Relaxed structures: Cu2ZnGaTe4

One point defect at a time was put into Cu2ZnGaTe4: Cu vacancy; Cu-on-Zn antisite. The perfect cell has 32 atoms. Its lattice was held, and the atoms relaxed.

Cu2ZnGaTe4 (I-42m), relaxed in r2SCAN:
{"group": "I-42m", "cell": {"a": 5.964, "c": 12.126}, "sites": [["Cu", "4d", 0, 0.5, 0.25], ["Ga", "2b", 0, 0, 0.5], ["Te", "8i", 0.2499, 0.2499, 0.8693], ["Zn", "2a", 0, 0, 0]]}

Cu2ZnGaTe4 (I-42m), relaxed in PBEsol:
{"group": "I-42m", "cell": {"a": 5.923, "c": 12.001}, "sites": [["Cu", "4d", 0, 0.5, 0.25], ["Ga", "2b", 0, 0, 0.5], ["Te", "8i", 0.2489, 0.2489, 0.8681], ["Zn", "2a", 0, 0, 0]]}

A neutral Cu vacancy in Cu2ZnGaTe4 (I-42m), 32-atom cell, relaxed in r2SCAN:
{"group": "I-4", "cell": {"a": 8.435, "c": 24.252}, "sites": [["Cu", "2a", 0, 0, 0], ["Cu", "2b", 0, 0, 0.5], ["Cu", "2c", 0, 0.5, 0.25], ["Cu", "4e", 0, 0, 0.2524], ["Cu", "4f", 0, 0.5, 0.5002], ["Ga", "8g", 0.245, 0.7521, 0.626], ["Te", "8g", 0.0001, 0.2492, 0.1901], ["Te", "8g", 0.0007, 0.2497, 0.9399], ["Te", "8g", 0.0013, 0.7498, 0.4403], ["Te", "8g", 0.0013, 0.7414, 0.6923], ["Zn", "8g", 0.2439, 0.2499, 0.6263]]}

A neutral Cu vacancy in Cu2ZnGaTe4 (I-42m), 32-atom cell, relaxed in PBEsol:
{"group": "I-4", "cell": {"a": 8.376, "c": 24.002}, "sites": [["Cu", "2a", 0, 0, 0], ["Cu", "2b", 0, 0, 0.5], ["Cu", "2c", 0, 0.5, 0.25], ["Cu", "4e", 0, 0, 0.2528], ["Cu", "4f", 0, 0.5, 0.0005], ["Ga", "8g", 0.2439, 0.7514, 0.6265], ["Te", "8g", 0.0004, 0.7497, 0.9405], ["Te", "8g", 0.0008, 0.7366, 0.6945], ["Te", "8g", 0.0011, 0.2485, 0.1908], ["Te", "8g", 0.0026, 0.7507, 0.4402], ["Zn", "8g", 0.2425, 0.2509, 0.6269]]}

A neutral Cu-on-Zn antisite in Cu2ZnGaTe4 (I-42m), 32-atom cell, relaxed in r2SCAN:
{"group": "I-4m2", "cell": {"a": 8.435, "c": 24.252}, "sites": [["Cu", "2a", 0, 0, 0], ["Cu", "16j", 0.2474, 0.249, 0.8758], ["Ga", "4e", 0, 0, 0.2512], ["Ga", "4f", 0, 0.5, 0.5011], ["Te", "8i", 0, 0.243, 0.9368], ["Te", "8i", 0, 0.2486, 0.1849], ["Te", "8i", 0, 0.2508, 0.4348], ["Te", "8i", 0, 0.252, 0.6835], ["Zn", "2b", 0, 0, 0.5], ["Zn", "2c", 0, 0.5, 0.25], ["Zn", "2d", 0, 0.5, 0.75]]}

A neutral Cu-on-Zn antisite in Cu2ZnGaTe4 (I-42m), 32-atom cell, relaxed in PBEsol:
{"group": "I-4m2", "cell": {"a": 8.376, "c": 24.002}, "sites": [["Cu", "2a", 0, 0, 0], ["Cu", "16j", 0.2475, 0.2489, 0.8758], ["Ga", "4e", 0, 0, 0.2513], ["Ga", "4f", 0, 0.5, 0.5013], ["Te", "8i", 0, 0.2411, 0.9363], ["Te", "8i", 0, 0.2495, 0.1843], ["Te", "8i", 0, 0.2501, 0.4343], ["Te", "8i", 0, 0.2531, 0.6829], ["Zn", "2b", 0, 0, 0.5], ["Zn", "2c", 0, 0.5, 0.25], ["Zn", "2d", 0, 0.5, 0.75]]}
